Relaxed structures: ZrHf2TiS8

A uniaxial stress strained ZrHf2TiS8 along [001]. Positive strain is tensile. Indices refer to the conventional cell of the ordered crystal (C222). The atoms and the rest of the lattice relaxed, so that the only stress is the imposed one.

ZrHf2TiS8 (C222), +1% uniaxial strain along [001], relaxed in PBE (Quantum ESPRESSO):
{"group": "C222", "cell": {"a": 7.037, "b": 11.082, "c": 7.154}, "sites": [["Hf", "4k", 0.25, 0.25, 0.2491], ["S", "4g", 0, 0.218, 0], ["S", "4h", 0, 0.2706, 0.5], ["S", "8l", 0.2461, 0.0224, 0.2434], ["Ti", "2a", 0, 0, 0], ["Zr", "2c", 0, 0.5, 0.5]]}

ZrHf2TiS8 (C222), +2% uniaxial strain along [001], relaxed in PBE (Quantum ESPRESSO):
{"group": "C222", "cell": {"a": 6.997, "b": 11.056, "c": 7.225}, "sites": [["Hf", "4k", 0.25, 0.25, 0.2491], ["S", "4g", 0, 0.2184, 0], ["S", "4h", 0, 0.2702, 0.5], ["S", "8l", 0.2465, 0.022, 0.2432], ["Ti", "2a", 0, 0, 0], ["Zr", "2c", 0, 0.5, 0.5]]}

ZrHf2TiS8 (C222), +3% uniaxial strain along [001], relaxed in PBE (Quantum ESPRESSO):
{"group": "C222", "cell": {"a": 6.958, "b": 11.032, "c": 7.296}, "sites": [["Hf", "4k", 0.25, 0.25, 0.2491], ["S", "4g", 0, 0.2187, 0], ["S", "4h", 0, 0.2698, 0.5], ["S", "8l", 0.2468, 0.0217, 0.243], ["Ti", "2a", 0, 0, 0], ["Zr", "2c", 0, 0.5, 0.5]]}

ZrHf2TiS8 (C222), +3% uniaxial strain along [001], other dimensions held, relaxed in PBE (Quantum ESPRESSO):
{"group": "C222", "cell": {"a": 7.078, "b": 11.111, "c": 7.296}, "sites": [["Hf", "4k", 0.25, 0.25, 0.2493], ["S", "4g", 0, 0.2171, 0], ["S", "4h", 0, 0.2713, 0.5], ["S", "8l", 0.2467, 0.0234, 0.2434], ["Ti", "2a", 0, 0, 0], ["Zr", "2c", 0, 0.5, 0.5]]}
